Tetragonal Ga5N2P2As from first principles

Ga5N2P2As was derived from In5N2P2As (I-4m2; itself made from InP by substitution) by replacing In by Ga.

How was it computed?
Structure relaxed by PBEsol in the program VASP. Relaxed separately: the machine-learned potential MACE-MPA-0.

Computing times, on virtual CPUs of a shared server
Method | k-points | One run
PBEsol (VASP) | 9×9×9 | 4.2 min on 2 CPUs
MACE-MPA-0 | n/a | under 1 s on 1 CPU
One run is the wall time to compute the 10-atom cell from scratch, at fixed geometry with those k-points, plus any analysis of its bands, orbitals and charges, which differs between methods.

The density of states is a broadened average over interpolated bands, and can be 20% or more from the value at the Fermi level itself. The orbitals' densities at the program's own Fermi level add up to more than the PBEsol density of states. Two such values in three are over 10% too low, and some by half. The formation energy's elemental references include orthorhombic P.

Where are the atoms?
Tetragonal, I-4m2 (No. 119), with a = 3.624 Å, c = 25.373 Å
N 4f (0, 1/2, 0.1507)
P 4f (1/2, 0, 0.0558)
As 2d (1/2, 0, 1/4)
Ga 4e (0, 0, 0.1899), 4e (0, 0, 0.3880), 2a (0, 0, 0)

What does the calculation predict?
Formation energy (eV/atom): PBEsol gives −0.233, MACE-MPA-0 gives −0.227
Volume per atom (Å³): PBEsol gives 16.66, MACE-MPA-0 gives 17.40
Bulk modulus (GPa): MACE-MPA-0 gives 77
Density of states at E_F (states/eV per atom): PBEsol gives 0.04

It has no band gap in PBEsol, and the states at the Fermi level are mainly As p and Ga p.

What is known of its stability?
At 0 K, MACE-MPA-0 finds no imaginary vibration in a supercell of 40 atoms.